Computed properties of Y3Sc3InN7 (R3m)

The starting structure is that of ScN (Fm-3m), with 1/7 of the Sc replaced by In and 3/7 of the Sc replaced by Y in one ordered arrangement.

How was it computed?
The geometry is from PBE (VASP, 520 eV cutoff) under symmetry constraints. Values from the machine-learned potential PET-OMat-S follow a separate relaxation.

Computing times, on virtual CPUs of a shared server
Method | k-points | One run
PBE (VASP) | 9×9×9 | 2.9 min on 8 CPUs
PET-OMat-S | n/a | under 1 s on 1 CPU
One run is the wall time to compute the 14-atom cell from scratch, at fixed geometry with those k-points, plus any analysis of its bands, orbitals and charges, which differs between methods.

In PBE, the valence edge lies off the points of symmetry and was only roughly located, which at times puts the hole mass 10% or more off.

What does the calculation predict?
Property | PBE | PET-OMat-S
Band gap (eV) | 0.40 | n/a
Formation energy (eV/atom) | −1.477 | −1.534
Volume per atom (Å³) | 13.10 | 13.09
Bulk modulus (GPa) | n/a | 167
Harmonic-mean electron mass (m_e) | 0.333 | n/a
Harmonic-mean hole mass (m_e) | 0.63 | n/a

In PBE the gap is indirect; the valence edge is mainly N p; the conduction edge is mainly Sc d and Y d. With 12×12×12 k-points in place of 9×9×9, PBE gives a harmonic-mean hole mass of 0.57 m_e.

What is known of its stability?
At 0 K, PET-OMat-S finds no imaginary vibration in a supercell of 56 atoms.

Where are the atoms?
The crystal is trigonal, R3m (No. 160, hexagonal axes), with a = 3.347 Å, c = 56.731 Å. Its sites are N 3a (0, 0, 0.6422), 3a (0, 0, 0.9303), 3a (0, 0, 0.2141), 3a (0, 0, 0.4994), 3a (0, 0, 0.7832), 3a (0, 0, 0.0713), 3a (0, 0, 0.3595); Sc 3a (0, 0, 0.2863), 3a (0, 0, 0.4272), 3a (0, 0, 0.7155); Y 3a (0, 0, 0.0009), 3a (0, 0, 0.5716), 3a (0, 0, 0.1419); In 3a (0, 0, 0.8567). Y has 6 N at 2.37 to 2.41 Å; Sc has 6 N at 2.32 Å; In has 6 N at 2.36 Å.